Relaxed structures: Y4Au3Zn

In Y4Au3Zn, a fraction x of the Au atoms was replaced by Cu. Every composition used one cell of 16 atoms with 6 of these sites, and the atoms and the lattice relaxed.

Y4Au3Zn (P4/mmm), relaxed in r2SCAN+rVV10:
{"group": "P4/mmm", "cell": {"a": 3.573, "c": 14.164}, "sites": [["Au", "1c", 0.5, 0.5, 0], ["Au", "2h", 0.5, 0.5, 0.2544], ["Y", "2g", 0, 0, 0.1256], ["Y", "2g", 0, 0, 0.3762], ["Zn", "1d", 0.5, 0.5, 0.5]]}

Y8CuAu5Zn2 (I4/mmm), relaxed in PBEsol:
{"group": "I4/mmm", "cell": {"a": 5.007, "c": 28.026}, "sites": [["Au", "2b", 0, 0, 0.5], ["Au", "4e", 0, 0, 0.1245], ["Au", "4e", 0, 0, 0.3725], ["Cu", "2a", 0, 0, 0], ["Y", "8g", 0, 0.5, 0.0615], ["Y", "8g", 0, 0.5, 0.1879], ["Zn", "4e", 0, 0, 0.25]]}

Y8Cu3Au3Zn2 (I4/mmm), relaxed in PBEsol:
{"group": "I4/mmm", "cell": {"a": 4.961, "c": 27.893}, "sites": [["Au", "2b", 0, 0, 0.5], ["Au", "4e", 0, 0, 0.1247], ["Cu", "2a", 0, 0, 0], ["Cu", "4e", 0, 0, 0.3725], ["Y", "8g", 0, 0.5, 0.0624], ["Y", "8g", 0, 0.5, 0.187], ["Zn", "4e", 0, 0, 0.2513]]}

Y8Cu3Au3Zn2 (I4/mmm), relaxed in r2SCAN+rVV10:
{"group": "I4/mmm", "cell": {"a": 4.985, "c": 28.129}, "sites": [["Au", "2b", 0, 0, 0.5], ["Au", "4e", 0, 0, 0.1244], ["Cu", "2a", 0, 0, 0], ["Cu", "4e", 0, 0, 0.3723], ["Y", "8g", 0, 0.5, 0.0624], ["Y", "8g", 0, 0.5, 0.1869], ["Zn", "4e", 0, 0, 0.2514]]}

Y8Cu5AuZn2 (I4/mmm), relaxed in PBEsol:
{"group": "I4/mmm", "cell": {"a": 4.909, "c": 27.658}, "sites": [["Au", "2b", 0, 0, 0.5], ["Cu", "2a", 0, 0, 0], ["Cu", "4e", 0, 0, 0.1245], ["Cu", "4e", 0, 0, 0.3736], ["Y", "8g", 0, 0.5, 0.0634], ["Y", "8g", 0, 0.5, 0.1855], ["Zn", "4e", 0, 0, 0.2501]]}

Y4Cu3Zn (P4/mmm), relaxed in r2SCAN:
{"group": "P4/mmm", "cell": {"a": 3.488, "c": 13.945}, "sites": [["Cu", "1c", 0.5, 0.5, 0], ["Cu", "2h", 0.5, 0.5, 0.2481], ["Y", "2g", 0, 0, 0.1233], ["Y", "2g", 0, 0, 0.3696], ["Zn", "1d", 0.5, 0.5, 0.5]]}

Y4Cu3Zn (P4/mmm), relaxed in PBEsol:
{"group": "P4/mmm", "cell": {"a": 3.452, "c": 13.757}, "sites": [["Cu", "1c", 0.5, 0.5, 0], ["Cu", "2h", 0.5, 0.5, 0.2481], ["Y", "2g", 0, 0, 0.1234], ["Y", "2g", 0, 0, 0.3698], ["Zn", "1d", 0.5, 0.5, 0.5]]}

Y4Cu3Zn (P4/mmm), relaxed in r2SCAN+rVV10:
{"group": "P4/mmm", "cell": {"a": 3.473, "c": 13.888}, "sites": [["Cu", "1c", 0.5, 0.5, 0], ["Cu", "2h", 0.5, 0.5, 0.248], ["Y", "2g", 0, 0, 0.1233], ["Y", "2g", 0, 0, 0.3696], ["Zn", "1d", 0.5, 0.5, 0.5]]}
